Crystal record: LiTi2MnF10 (Fdd2)

The starting structure is that of NaTi3F10 (Fdd2), with the Ti on one of its sites replaced by Mn, and Na replaced by Li.

VASP relaxed the atoms and the lattice in PBE+U, with PBE PAW potentials (Li_sv, F, Ti_pv, Mn_pv), a 520 eV cutoff, Gaussian smearing of 0.05 eV, U = 3.9 eV on Mn d and 4×4×4 k-points along the computed cell's own vectors. r2SCAN was run once at that geometry, with no U, from the same starting spins. The spins are collinear and spin–orbit coupling is left out, so no moment has an orbital part. An atom's moment is the part within a sphere round it, so the atoms' moments needn't add up to the cell's. In a test, such moments on V to Ni lay typically 0.2 to 0.4 μB from measured ordered moments. In a test, a search of spin orders like the one below ended with antiparallel spins for three in four known antiferromagnets, and with parallel ones for seven in eight ferromagnets.

Computing times, on virtual CPUs of a shared Intel Xeon server
Method | k-points | Work | Runs | Total CPU time
PBE+U (VASP) | 4×4×4 | 1 cell of 28 atoms, relaxed | 7 | 11 h
r2SCAN (VASP) | 4×4×4 | 1 cell of 28 atoms, fixed geometry | 1 | 2.7 h
A total includes any relaxation, mostly from another method's geometry, and further runs for band edges, spin states, other properties or references, whose cells and meshes can differ.

In a metal, r2SCAN tends to overstate moments. The PBE+U formation energy is against the pure elements, each relaxed by the same method but with no U on Mn. It includes the fitted corrections of Wang et al. (2021) that the Materials Project uses: −0.462 eV for each F and −1.668 eV for each Mn. In a test on known compounds, such values lay typically 0.05 eV per atom from measured enthalpies, and over 0.18 in one case of ten. It doesn't show whether the crystal is stable against other compounds.

The crystal is orthorhombic, Fdd2 (No. 43), with a = 13.443 Å, b = 15.311 Å, c = 7.750 Å. These and the sites are of the conventional cell, and the computed one has 28 atoms.

Element | Site | Position | Spin moment in PBE+U (μB) | Spin moment in r2SCAN (μB)
Li | 8a | 0, 0, 0.0885 | 0.00 | 0.00
F | 16b | 0.2454, 0.1312, 0.2559 | 0.01 | 0.01
F | 16b | 0.0255, 0.2565, 0.2345 | 0.01 | 0.01
F | 16b | 0.1024, 0.0048, 0.2714 | 0.01 | 0.01
F | 16b | 0.0034, 0.1359, 0.4771 | 0.02 | 0.03
F | 16b | 0.3889, 0.0087, 0.1857 | 0.01 | 0.02
Ti | 16b | 0.2490, 0.0099, 0.2347 | −0.45 | −0.45
Mn | 8a | 0, 0, 0.4935 | 4.67 | 4.61

Property | Method and value
Net spin moment of the 28-atom cell | PBE+U gives 8.00 μB, r2SCAN gives 8.00 μB
Formation energy | PBE+U gives −3.508 eV/atom
Volume | PBE+U gives 14.24 Å³ per atom

In PBE+U the state given has antiparallel spins that don't cancel, and no gap or one of under 0.1 eV. Its spins started with sizes of 0.6 μB on Ti and 5 μB on Mn. The crystal was first relaxed from a start with parallel spins, and two other patterns of signs were then tried at that geometry. The lower lay 4 meV per atom of Mn or Ti below the first state, so it was relaxed in its turn and is the one given. The first had parallel spins, with a net moment of 12.00 μB for this cell. So small a difference leaves the true order open. The relaxation kept the symmetry of the atoms and their starting spins. Any distortions of under 0.02 Å were then averaged out.